Computed properties of Ti2HgSn (Pmmm)

The starting structure is that of TiGa (P4/mmm), with Ga replaced by equal parts of Hg and Sn in one ordered arrangement.

We optimised the atoms and lattice with plane-wave PBEsol in GPAW, keeping the symmetry. For comparison we relaxed it with the machine-learned potential PET-OMat-S.

Computing times, on virtual CPUs of a shared server
Method | k-points | One run
PBEsol (GPAW) | 13×10×7 | 2.7 min on 2 CPUs
PET-OMat-S | n/a | under 1 s on 1 CPU
One run is the wall time to compute the 4-atom cell from scratch, at fixed geometry with those k-points, plus any analysis of its bands, orbitals and charges, which differs between methods.

The density of states is a broadened average over interpolated bands, and can be 20% or more from the value at the Fermi level itself. The Fermi velocity is from interpolated bands, which at times puts it 10 to 20% too low.

The crystal is orthorhombic, Pmmm (No. 47), with a = 2.988 Å, b = 4.136 Å, c = 5.887 Å. Its sites are Ti 2t (1/2, 1/2, 0.251); Sn 1a (0, 0, 0); Hg 1c (0, 0, 1/2).

Formation energy (eV/atom): PBEsol gives −0.259, PET-OMat-S gives −0.152
Volume per atom (Å³): PBEsol gives 18.19, PET-OMat-S gives 19.05
Bulk modulus (GPa): PET-OMat-S gives 101
Density of states at E_F (states/eV per atom): PBEsol gives 0.80
Highest phonon at Γ (cm⁻¹): PBEsol gives 240, PET-OMat-S gives 223
Mean Fermi velocity (10⁵ m/s): PBEsol gives 2.9

It has no band gap in PBEsol, and the states at the Fermi level are mainly Ti d.

At 0 K, PBEsol finds no imaginary vibration at the zone centre.